Relaxed structures: BaCaAg2As2

In BaCaAg2As2, one Ag atom in 8 was replaced by Zn, Au or Pb. All runs used one cell of 24 atoms, in which the atoms and the lattice relaxed.

BaCaAg2As2 (P-3m1), relaxed in r2SCANh:
{"group": "P-3m1", "cell": {"a": 4.547, "c": 8.32}, "sites": [["Ag", "2d", "1/3", "2/3", 0.2885], ["As", "2d", "1/3", "2/3", 0.7308], ["Ba", "1a", 0, 0, 0], ["Ca", "1b", 0, 0, 0.5]]}

Zn substituting for Ag in BaCaAg2As2 (P-3m1), 1 in 8, relaxed in r2SCAN:
{"group": "P3m1", "cell": {"a": 9.057, "c": 8.385}, "sites": [["Ag", "1a", 0, 0, 0.7176], ["Ag", "3d", 0.1674, 0.3348, 0.2841], ["Ag", "3d", 0.5002, 0.0004, 0.7174], ["As", "1a", 0, 0, 0.2709], ["As", "1c", "2/3", "1/3", 0.7237], ["As", "3d", 0.1671, 0.3342, 0.726], ["As", "3d", 0.5063, 0.0127, 0.2715], ["Ba", "1b", "1/3", "2/3", 0.0001], ["Ba", "3d", 0.3308, 0.1654, 0.9964], ["Ca", "1b", "1/3", "2/3", 0.5043], ["Ca", "3d", 0.3293, 0.1646, 0.5034], ["Zn", "1c", "2/3", "1/3", 0.2866]]}

Zn substituting for Ag in BaCaAg2As2 (P-3m1), 1 in 8, relaxed in PBEsol:
{"group": "P3m1", "cell": {"a": 8.974, "c": 8.21}, "sites": [["Ag", "1b", "1/3", "2/3", 0.2824], ["Ag", "3d", 0.3333, 0.1666, 0.2842], ["Ag", "3d", 0.5005, 0.0009, 0.7136], ["As", "1a", 0, 0, 0.28], ["As", "1b", "1/3", "2/3", 0.7313], ["As", "3d", 0.323, 0.1615, 0.73], ["As", "3d", 0.5004, 0.0008, 0.2732], ["Ba", "1c", "2/3", "1/3", 0.9998], ["Ba", "3d", 0.1676, 0.3351, 0.0032], ["Ca", "1c", "2/3", "1/3", 0.4973], ["Ca", "3d", 0.169, 0.3379, 0.4966], ["Zn", "1a", 0, 0, 0.707]]}

Au substituting for Ag in BaCaAg2As2 (P-3m1), 1 in 8, relaxed in r2SCAN:
{"group": "P3m1", "cell": {"a": 9.083, "c": 8.34}, "sites": [["Ag", "1a", 0, 0, 0.7057], ["Ag", "3d", 0, 0.5, 0.715], ["Ag", "3d", 0.1664, 0.3328, 0.2922], ["As", "1a", 0, 0, 0.2697], ["As", "1c", "2/3", "1/3", 0.7343], ["As", "3d", 0.0003, 0.5001, 0.2666], ["As", "3d", 0.1666, 0.3332, 0.7287], ["Au", "1c", "2/3", "1/3", 0.281], ["Ba", "1b", "1/3", "2/3", 0.0007], ["Ba", "3d", 0.3326, 0.1663, 0.0005], ["Ca", "1b", "1/3", "2/3", 0.5036], ["Ca", "3d", 0.34, 0.17, 0.4986]]}

Au substituting for Ag in BaCaAg2As2 (P-3m1), 1 in 8, relaxed in PBEsol:
{"group": "P3m1", "cell": {"a": 8.992, "c": 8.192}, "sites": [["Ag", "1b", "1/3", "2/3", 0.7024], ["Ag", "3d", 0.0006, 0.5003, 0.2941], ["Ag", "3d", 0.3334, 0.1667, 0.7146], ["As", "1a", 0, 0, 0.7361], ["As", "1b", "1/3", "2/3", 0.2704], ["As", "3d", 0.0002, 0.5001, 0.729], ["As", "3d", 0.3342, 0.1671, 0.2655], ["Au", "1a", 0, 0, 0.2801], ["Ba", "1c", "2/3", "1/3", 0.001], ["Ba", "3d", 0.1675, 0.3349, 0.0007], ["Ca", "1c", "2/3", "1/3", 0.5032], ["Ca", "3d", 0.1628, 0.3256, 0.4984]]}

Au substituting for Ag in BaCaAg2As2 (P-3m1), 1 in 8, relaxed in r2SCANh:
{"group": "P3m1", "cell": {"a": 9.074, "c": 8.343}, "sites": [["Ag", "1b", "1/3", "2/3", 0.2936], ["Ag", "3d", 0.0004, 0.5002, 0.7089], ["Ag", "3d", 0.3333, 0.1667, 0.2849], ["As", "1a", 0, 0, 0.2659], ["As", "1b", "1/3", "2/3", 0.73], ["As", "3d", 0.3331, 0.1666, 0.7332], ["As", "3d", 0.5, 0, 0.2705], ["Au", "1a", 0, 0, 0.7193], ["Ba", "1c", "2/3", "1/3", 0.9997], ["Ba", "3d", 0.167, 0.334, 0.9997], ["Ca", "1c", "2/3", "1/3", 0.4961], ["Ca", "3d", 0.1636, 0.3271, 0.5013]]}

Pb substituting for Ag in BaCaAg2As2 (P-3m1), 1 in 8, spin-polarized, relaxed in r2SCAN:
{"group": "P3m1", "cell": {"a": 9.147, "c": 8.51}, "sites": [["Ag", "1c", "2/3", "1/3", 0.3022], ["Ag", "3d", 0.1666, 0.3331, 0.2872], ["Ag", "3d", 0.3396, 0.1698, 0.7155], ["As", "1b", "1/3", "2/3", 0.2751], ["As", "1c", "2/3", "1/3", 0.7299], ["As", "3d", 0.1582, 0.3164, 0.7034], ["As", "3d", 0.3336, 0.1668, 0.2612], ["Ba", "1a", 0, 0, 0.9981], ["Ba", "3d", 0.5047, 0.0095, 0.0132], ["Ca", "1a", 0, 0, 0.4864], ["Ca", "3d", 0.0103, 0.5051, 0.4972], ["Pb", "1b", "1/3", "2/3", 0.7749]]}

Pb substituting for Ag in BaCaAg2As2 (P-3m1), 1 in 8, spin-polarized, relaxed in PBEsol:
{"group": "P3m1", "cell": {"a": 9.06, "c": 8.324}, "sites": [["Ag", "1c", "2/3", "1/3", 0.3096], ["Ag", "3d", 0.1666, 0.3332, 0.2906], ["Ag", "3d", 0.338, 0.169, 0.7174], ["As", "1b", "1/3", "2/3", 0.2722], ["As", "1c", "2/3", "1/3", 0.7218], ["As", "3d", 0.159, 0.318, 0.698], ["As", "3d", 0.3334, 0.1667, 0.2588], ["Ba", "1a", 0, 0, 0.9989], ["Ba", "3d", 0.5061, 0.0123, 0.0149], ["Ca", "1a", 0, 0, 0.4845], ["Ca", "3d", 0.009, 0.5045, 0.4977], ["Pb", "1b", "1/3", "2/3", 0.781]]}
